Relaxed structures: In4AlP3Sb2

In In4AlP3Sb2, every P atom was replaced by N or As. Each began in the structure of In4AlP3Sb2, and the atoms and the lattice relaxed within its symmetry.

In4AlAs3Sb2 (Cm), held on the lattice of In4AlP3Sb2, relaxed in PBEsol:
{"group": "Cm", "cell": {"a": 22.328, "b": 4.262, "c": 6.002, "beta": 105.4}, "sites": [["Al", "2a", 0.3937, 0, 0.3805], ["As", "2a", 0.2069, 0.5, 0.9495], ["As", "2a", 0.3061, 0, 0.5454], ["As", "2a", 0.3929, 0.5, 0.1722], ["In", "2a", 0.1044, 0.5, 0.6279], ["In", "2a", 0.2084, 0, 0.1958], ["In", "2a", 0.3038, 0.5, 0.7897], ["In", "2a", 0.49, 0.5, 0.0141], ["Sb", "2a", 0.1021, 0, 0.3432], ["Sb", "2a", 0.4917, 0, 0.7318]]}
